Relaxed structures: Er3AlN

In Er3AlN, every Er atom was replaced by La, Dy or Lu. Each began in the structure of Er3AlN, and the atoms and the lattice relaxed within its symmetry.

Er3AlN (Pm-3m), spin-polarized, relaxed in PBEsol (VASP):
{"group": "Pm-3m", "cell": {"a": 4.72}, "sites": [["Al", "1a", 0, 0, 0], ["Er", "3c", 0, 0.5, 0.5], ["N", "1b", 0.5, 0.5, 0.5]]}

Dy3AlN (Pm-3m), spin-polarized, relaxed in PBEsol (VASP):
{"group": "Pm-3m", "cell": {"a": 4.726}, "sites": [["Al", "1a", 0, 0, 0], ["Dy", "3c", 0, 0.5, 0.5], ["N", "1b", 0.5, 0.5, 0.5]]}

Lu3AlN (Pm-3m), relaxed in PBEsol (VASP):
{"group": "Pm-3m", "cell": {"a": 4.579}, "sites": [["Al", "1a", 0, 0, 0], ["Lu", "3c", 0, 0.5, 0.5], ["N", "1b", 0.5, 0.5, 0.5]]}

La3AlN (Pm-3m), held on the lattice of Er3AlN, relaxed in PBEsol (VASP):
{"group": "Pm-3m", "cell": {"a": 4.72}, "sites": [["Al", "1a", 0, 0, 0], ["La", "3c", 0, 0.5, 0.5], ["N", "1b", 0.5, 0.5, 0.5]]}
